Mg2Zn4Se3S2Te (P1)

Mg2Zn4Se3S2Te was modelled from Mg2Zn4S5Te (P3; itself made from ZnS by substitution) by replacing 60% of the S by Se in an ordered pattern.

Structure relaxed by r2SCAN in a DFT program. Relaxed separately: the hybrid HSE06 and PBEsol.

Computing times, on virtual CPUs of a shared AMD EPYC server
Method | k-points | One run
r2SCAN | 4×4×4 | 2.4 min on 1 CPU
PBEsol | 4×4×4 | 86 s on 1 CPU
r2SCAN+SOC | 4×4×4 | 3 min on 4 CPUs
r2SCANh+SOC | 3×3×3 | 4.3 min on 16 CPUs
HSE06 | 3×3×3 | 94 s on 2 CPUs
One run is the wall time to compute the 12-atom cell from scratch, at fixed geometry with those k-points, plus any analysis of its bands, orbitals and charges, which differs between methods. Semilocal runs correct the energies, forces and stresses of r2SCANh+SOC and HSE06 for a coarse k-mesh, and a single run's time leaves them out.

Spin-orbit coupling is left out of the properties listed below, though the crystal holds Te. The formation energy's elemental references include the S8 molecule. The HSE06 k-mesh is coarse, which can put its gap about 0.05 eV off.

data_Mg2Zn4Se3S2Te
_symmetry_space_group_name_H-M 'P1'
_symmetry_Int_Tables_number 1
_cell_length_a 6.601
_cell_length_b 7.032
_cell_length_c 7.051
_cell_angle_alpha 60.16
_cell_angle_beta 89.93
_cell_angle_gamma 89.9
loop_
_atom_site_label
_atom_site_fract_x
_atom_site_fract_y
_atom_site_fract_z
Mg1 0.0025 0.001 0.0112
Mg2 0.0415 0.6792 0.655
Se1 0.6116 0.0002 0.003
Se2 0.1273 0.325 0.6528
S1 0.6258 0.3299 0.3332
Se3 0.1273 0.6516 0.0217
S2 0.1286 0.0222 0.3256
Zn1 0.4993 0.3159 0.6524
Zn2 0.9842 0.3228 0.3332
Zn3 0.4993 0.6515 0.0315
Zn4 0.4845 0.031 0.3169
Te1 0.6181 0.6697 0.6637

Method | Band gap (eV) | Formation energy (eV/atom) | Volume per atom (Å³) | Mean static permittivity
r2SCAN | 2.47 | −1.033 | 23.66 | 8.6
HSE06 | 2.91 | −1.026 | 23.95 | n/a
PBEsol | 1.84 | −0.839 | 23.29 | 9.3

In r2SCAN the gap is direct; the valence edge is mainly Se p, Te p and S p.

At 0 K, r2SCAN finds no imaginary vibration at the zone centre. Its r2SCAN energy of mixing from Mg2Zn4S5Te and Mg2Zn4Se5Te in the P3 structure is +6 meV/atom.